Trigonal BaPd4O8 from first principles

This crystal was modelled from BaNi4O8 (R-3m) by replacing Ni by Pd.

Method
The geometry is from r2SCAN (our DFT code, 500 eV cutoff) under symmetry constraints. Single-point runs followed with the hybrid HSE06 (our DFT code). Values from PBEsol (our DFT code) and the machine-learned potential SevenNet-l3i5 follow a separate relaxation.

Computing times, on virtual CPUs of a shared AMD EPYC server
Method | k-points | One run
r2SCAN (our DFT code) | 7×7×7 | 83 s on 1 CPU
r2SCAN (VASP) | 7×7×7 | not given
PBEsol (our DFT code) | 7×7×7 | 52 s on 1 CPU
r2SCAN-L (VASP) | 7×7×7 | not given
HSE06 (our DFT code) | 7×7×7 | 63 s on 12 CPUs
SevenNet-l3i5 | n/a | under 1 s on 1 CPU
PBEsol+DMFT (w2dynamics) | 8×8×8 | not given
One run is the wall time to compute the 13-atom cell from scratch, at fixed geometry with those k-points, plus any analysis of its bands, orbitals and charges, which differs between methods. DMFT's k-points and times are for primitive cells, which can have fewer atoms, and one run covers its bands and all the iterations of its loop.

A machine-learned potential finds that this structure, once disturbed, distorts and gains at least 19 meV per atom. HSE06 tends to make a metal's bands too wide and its moments too large, so a GGA is often nearer to measurement. The density of states is a broadened average over interpolated bands, and can be 20% or more from the value at the Fermi level itself. A review of the runs doubts the band gap, density of states and formation energy from HSE06 (our DFT code), as a missing or small moment may come from starting with too little spin, or none.

Properties
Property | Method and value
Formation energy (eV/atom) | r2SCAN gives −0.841, PBEsol gives −0.809
Volume per atom (Å³) | r2SCAN gives 16.05, PBEsol gives 15.69, SevenNet-l3i5 gives 16.18
Bulk modulus (GPa) | SevenNet-l3i5 gives 69
Density of states within 0.4 eV of E_F (states/eV per atom) | r2SCAN gives 0.81, HSE06 gives 0.67, PBEsol gives 0.82
Highest phonon at Γ (cm⁻¹) | PBEsol gives 525, SevenNet-l3i5 gives 541

It has no band gap in r2SCAN, and the states at the Fermi level are mainly Pd d and O p. It has none in HSE06 either. Dynamical mean-field theory (PBEsol+DMFT in w2dynamics; U = 5.2 eV and J = 0.7 eV on Pd d; a static U of 8 eV on O p) describes the paramagnet at 600 K. Such results depend on U and J, and a gap is typically 0.6 eV off. The paramagnet is an insulator, whose states are 45% Pd d just below the gap and 3% just above. It has a gap of about 0.6 eV and unscreened d moments of up to 1.4 μB.

Stability
At 0 K, PBEsol finds it unstable, with imaginary vibration at the zone centre (down to 144i cm⁻¹).

Structure
The crystal is trigonal (R-3m). Its primitive cell in fractional coordinates:
a, b, c = 6.209, 6.209, 7.202 Å; α, β, γ = 115.54°, 115.54°, 60°
O 0.2203 0.2203 0.6608
O 0.7797 0.7797 0.3392
O 0.2733 0.7914 0.338
O 0.7267 0.2086 0.662
O 0.2733 0.2733 0.338
O 0.7267 0.7267 0.662
O 0.7914 0.2733 0.338
O 0.2086 0.7267 0.662
Pd 0.5 0.5 0.5
Pd 0 0 0.5
Pd 0.5 0 0.5
Pd 0 0.5 0.5
Ba 0 0 0